Relaxed structures: YNi2B2C

In YNi2B2C, every Ni atom was replaced by Li or Pd. Each began in the structure of YNi2B2C, and the atoms and the lattice relaxed within its symmetry.

YNi2B2C (I4/mmm), relaxed in PBE (GPAW):
{"group": "I4/mmm", "cell": {"a": 3.536, "c": 10.442}, "sites": [["B", "4e", 0, 0, 0.1431], ["C", "2a", 0, 0, 0], ["Ni", "4d", 0, 0.5, 0.25], ["Y", "2b", 0, 0, 0.5]]}

YNi2B2C (I4/mmm), relaxed in AM05 (VASP):
{"group": "I4/mmm", "cell": {"a": 3.504, "c": 10.288}, "sites": [["B", "4e", 0, 0, 0.1452], ["C", "2a", 0, 0, 0], ["Ni", "4d", 0, 0.5, 0.25], ["Y", "2b", 0, 0, 0.5]]}

YLi2B2C (I4/mmm), relaxed in PBE (GPAW):
{"group": "I4/mmm", "cell": {"a": 3.565, "c": 12.161}, "sites": [["B", "4e", 0, 0, 0.1191], ["C", "2a", 0, 0, 0], ["Li", "4d", 0, 0.5, 0.25], ["Y", "2b", 0, 0, 0.5]]}

YLi2B2C (I4/mmm), relaxed in AM05 (VASP):
{"group": "I4/mmm", "cell": {"a": 3.527, "c": 12.158}, "sites": [["B", "4e", 0, 0, 0.1191], ["C", "2a", 0, 0, 0], ["Li", "4d", 0, 0.5, 0.25], ["Y", "2b", 0, 0, 0.5]]}

YPd2B2C (I4/mmm), relaxed in PBE (GPAW):
{"group": "I4/mmm", "cell": {"a": 3.774, "c": 10.79}, "sites": [["B", "4e", 0, 0, 0.1367], ["C", "2a", 0, 0, 0], ["Pd", "4d", 0, 0.5, 0.25], ["Y", "2b", 0, 0, 0.5]]}

YPd2B2C (I4/mmm), relaxed in AM05 (VASP):
{"group": "I4/mmm", "cell": {"a": 3.723, "c": 10.695}, "sites": [["B", "4e", 0, 0, 0.1381], ["C", "2a", 0, 0, 0], ["Pd", "4d", 0, 0.5, 0.25], ["Y", "2b", 0, 0, 0.5]]}

YLi2B2C (I4/mmm), held on the lattice of YNi2B2C, relaxed in PBE (GPAW):
{"group": "I4/mmm", "cell": {"a": 3.536, "c": 10.442}, "sites": [["B", "4e", 0, 0, 0.1344], ["C", "2a", 0, 0, 0], ["Li", "4d", 0, 0.5, 0.25], ["Y", "2b", 0, 0, 0.5]]}

YLi2B2C (I4/mmm), held on the lattice of YNi2B2C, relaxed in AM05 (VASP):
{"group": "I4/mmm", "cell": {"a": 3.504, "c": 10.288}, "sites": [["B", "4e", 0, 0, 0.1361], ["C", "2a", 0, 0, 0], ["Li", "4d", 0, 0.5, 0.25], ["Y", "2b", 0, 0, 0.5]]}
